Relaxed structures: H4SnNCl3

Hydrostatic pressure was applied to H4SnNCl3. The atoms and the lattice relaxed at each pressure.

H4SnNCl3 (R3), relaxed in HSE06+D3 (VASP):
{"group": "R3", "cell": {"a": 7.349, "c": 11.629}, "sites": [["Cl", "9b", 0.0854, 0.3443, 0.2379], ["H", "3a", 0, 0, 0.0918], ["H", "9b", 0.1389, 0.0141, 0.9743], ["N", "3a", 0, 0, 0.0039], ["Sn", "3a", 0, 0, 0.4512]]}

H4SnNCl3 (R3), relaxed in rVV10 (our DFT code) (doubtful: it relaxed to a cell whose proportions differ from the given one's by over 8%):
{"group": "R3", "cell": {"a": 7.416, "c": 10.856}, "sites": [["Cl", "9b", 0.0045, 0.4271, 0.9157], ["H", "3a", 0, 0, 0.0936], ["H", "9b", 0.1357, 0.0056, 0.9673], ["N", "3a", 0, 0, 0.9984], ["Sn", "3a", 0, 0, 0.4422]]}

H4SnNCl3 (R3), relaxed in r2SCAN+D3(BJ) (our DFT code):
{"group": "R3", "cell": {"a": 7.294, "c": 11.64}, "sites": [["Cl", "9b", 0.0853, 0.3419, 0.2342], ["H", "3a", 0, 0, 0.0948], ["H", "9b", 0.1399, 0.0146, 0.9772], ["N", "3a", 0, 0, 0.007], ["Sn", "3a", 0, 0, 0.4472]]}

H4SnNCl3 (R3), relaxed in LDA (GPAW) (doubtful: it relaxed to a cell whose proportions differ from the given one's by over 8%):
{"group": "R3", "cell": {"a": 7.186, "c": 10.508}, "sites": [["Cl", "9b", 0.0074, 0.4306, 0.9165], ["H", "3a", 0, 0, 0.0976], ["H", "9b", 0.1404, 0.0035, 0.9666], ["N", "3a", 0, 0, 0.9986], ["Sn", "3a", 0, 0, 0.4378]]}

H4SnNCl3 (R3), at 1.5 GPa, relaxed in HSE06+D3 (VASP):
{"group": "R3", "cell": {"a": 7.244, "c": 10.668}, "sites": [["Cl", "9b", 0.0975, 0.3343, 0.2521], ["H", "3a", 0, 0, 0.0918], ["H", "9b", 0.1382, 0.0071, 0.9648], ["N", "3a", 0, 0, 0.996], ["Sn", "3a", 0, 0, 0.4448]]}

H4SnNCl3 (R3), at 1.5 GPa, relaxed in rVV10 (our DFT code):
{"group": "R3", "cell": {"a": 7.318, "c": 10.521}, "sites": [["Cl", "9b", 0.0086, 0.4325, 0.921], ["H", "3a", 0, 0, 0.0941], ["H", "9b", 0.1368, 0.0039, 0.9642], ["N", "3a", 0, 0, 0.9959], ["Sn", "3a", 0, 0, 0.4377]]}

H4SnNCl3 (R3), at 1.5 GPa, relaxed in r2SCAN+D3(BJ) (our DFT code):
{"group": "R3", "cell": {"a": 7.21, "c": 10.746}, "sites": [["Cl", "9b", 0.0961, 0.3339, 0.2472], ["H", "3a", 0, 0, 0.0949], ["H", "9b", 0.1396, 0.0092, 0.9685], ["N", "3a", 0, 0, 0.9997], ["Sn", "3a", 0, 0, 0.4418]]}

H4SnNCl3 (R3), at 1.5 GPa, relaxed in LDA (GPAW):
{"group": "R3", "cell": {"a": 7.1, "c": 10.284}, "sites": [["Cl", "9b", 0.0104, 0.4344, 0.9196], ["H", "3a", 0, 0, 0.0984], ["H", "9b", 0.1416, 0.0025, 0.9647], ["N", "3a", 0, 0, 0.9972], ["Sn", "3a", 0, 0, 0.4347]]}

H4SnNCl3 (R3), at 3 GPa, relaxed in HSE06+D3 (VASP):
{"group": "R3", "cell": {"a": 7.178, "c": 10.286}, "sites": [["Cl", "9b", 0.0046, 0.4378, 0.9263], ["H", "3a", 0, 0, 0.0913], ["H", "9b", 0.1381, 0.004, 0.9601], ["N", "3a", 0, 0, 0.9919], ["Sn", "3a", 0, 0, 0.4408]]}

H4SnNCl3 (R3), at 3 GPa, relaxed in rVV10 (our DFT code):
{"group": "R3", "cell": {"a": 7.23, "c": 10.345}, "sites": [["Cl", "9b", 0.0097, 0.4348, 0.9234], ["H", "3a", 0, 0, 0.0943], ["H", "9b", 0.1384, 0.0036, 0.9623], ["N", "3a", 0, 0, 0.9944], ["Sn", "3a", 0, 0, 0.4376]]}

H4SnNCl3 (R3), at 3 GPa, relaxed in r2SCAN+D3(BJ) (our DFT code):
{"group": "R3", "cell": {"a": 7.16, "c": 10.307}, "sites": [["Cl", "9b", 0.005, 0.4375, 0.9227], ["H", "3a", 0, 0, 0.0939], ["H", "9b", 0.1392, 0.0055, 0.9627], ["N", "3a", 0, 0, 0.9946], ["Sn", "3a", 0, 0, 0.4384]]}

H4SnNCl3 (R3), at 3 GPa, relaxed in LDA (GPAW):
{"group": "R3", "cell": {"a": 7.007, "c": 10.189}, "sites": [["Cl", "9b", 0.0104, 0.4362, 0.9204], ["H", "3a", 0, 0, 0.0991], ["H", "9b", 0.1439, 0.0034, 0.9642], ["N", "3a", 0, 0, 0.997], ["Sn", "3a", 0, 0, 0.4336]]}

H4SnNCl3 (R3), at 4.5 GPa, relaxed in HSE06+D3 (VASP):
{"group": "R3", "cell": {"a": 7.108, "c": 10.108}, "sites": [["Cl", "9b", 0.006, 0.441, 0.9297], ["H", "3a", 0, 0, 0.091], ["H", "9b", 0.1389, 0.0028, 0.9577], ["N", "3a", 0, 0, 0.9898], ["Sn", "3a", 0, 0, 0.4405]]}

H4SnNCl3 (R3), at 4.5 GPa, relaxed in rVV10 (our DFT code):
{"group": "R3", "cell": {"a": 7.145, "c": 10.231}, "sites": [["Cl", "9b", 0.0097, 0.4364, 0.9246], ["H", "3a", 0, 0, 0.0946], ["H", "9b", 0.1403, 0.0043, 0.9612], ["N", "3a", 0, 0, 0.9937], ["Sn", "3a", 0, 0, 0.4377]]}

H4SnNCl3 (R3), at 4.5 GPa, relaxed in r2SCAN+D3(BJ) (our DFT code):
{"group": "R3", "cell": {"a": 7.086, "c": 10.153}, "sites": [["Cl", "9b", 0.0063, 0.4399, 0.9254], ["H", "3a", 0, 0, 0.0939], ["H", "9b", 0.1405, 0.0051, 0.9609], ["N", "3a", 0, 0, 0.9931], ["Sn", "3a", 0, 0, 0.4374]]}

H4SnNCl3 (R3), at 4.5 GPa, relaxed in LDA (GPAW):
{"group": "R3", "cell": {"a": 6.92, "c": 10.124}, "sites": [["Cl", "9b", 0.0097, 0.4377, 0.9208], ["H", "3a", 0, 0, 0.0996], ["H", "9b", 0.1461, 0.0046, 0.9639], ["N", "3a", 0, 0, 0.9969], ["Sn", "3a", 0, 0, 0.4329]]}
